Cu2ZnSiS3Se (Cm)

The starting structure is a calculated one from the Open Quantum Materials Database.

Method
Structure relaxed by r2SCAN in our DFT code. Also run on that structure: G0W0@PBEsol (VASP). Relaxed separately: PBEsol (our DFT code).

Computing times, on virtual CPUs of a shared AMD EPYC server
Method | k-points | One run
r2SCAN (our DFT code) | 6×6×5 | 1.9 min on 1 CPU
PBEsol (our DFT code) | 6×6×5 | 76 s on 1 CPU
r2SCAN+SOC (our DFT code) | 6×6×5 | 2.3 min on 2 CPUs
r2SCAN50 (VASP) | 3×3×3 | not given
HSE06 (VASP) | 3×3×3 | not given
G0W0@PBEsol (VASP) | 3×3×3 | not given
One run is the wall time to compute the 8-atom cell from scratch, at fixed geometry with those k-points, plus any analysis of its bands, orbitals and charges, which differs between methods.

The G0W0@PBEsol gap is rough, as its basis and k-mesh aren't fully converged. The formation energy's elemental references include the S8 molecule.

Structure
The crystal is monoclinic (Cm). Its primitive cell in POSCAR format:
Cu2ZnSiS3Se
1.0
3.7599 -3.7284 -0.0008
3.7599 3.7284 -0.0008
-3.7234 0 5.3205
Si S Cu Zn Se
1 3 2 1 1
Direct
0.9838 0.9838 0.4809
0.8761 0.8761 0.7249
0.1008 0.6353 0.2388
0.6353 0.1008 0.2388
0.7664 0.2344 0.9995
0.2344 0.7664 0.9995
0.4944 0.4944 0.4796
0.3547 0.3547 0.7403

Stability
At 0 K, r2SCAN finds no imaginary vibration at the zone centre.

Properties
Property | r2SCAN | G0W0@PBEsol | PBEsol
Band gap (eV) | 1.44 | 1.82 | 1.01
Formation energy (eV/atom) | −0.637 | n/a | −0.539
Volume per atom (Å³) | 18.64 | n/a | 18.28
Mean static permittivity | 9.5 | n/a | n/a

In r2SCAN the gap is direct; the valence edge is mainly Cu d and S p. r2SCAN50 typically makes a semiconductor's gap 2.2 eV too wide. The hybrid r2SCAN50 in the program VASP disagrees on the band gap, giving 5.02 eV. The hybrid HSE06 in the program VASP disagrees on the band gap, giving 2.30 eV. QSGW in the program VASP has no result, as its cycles of GW didn't settle.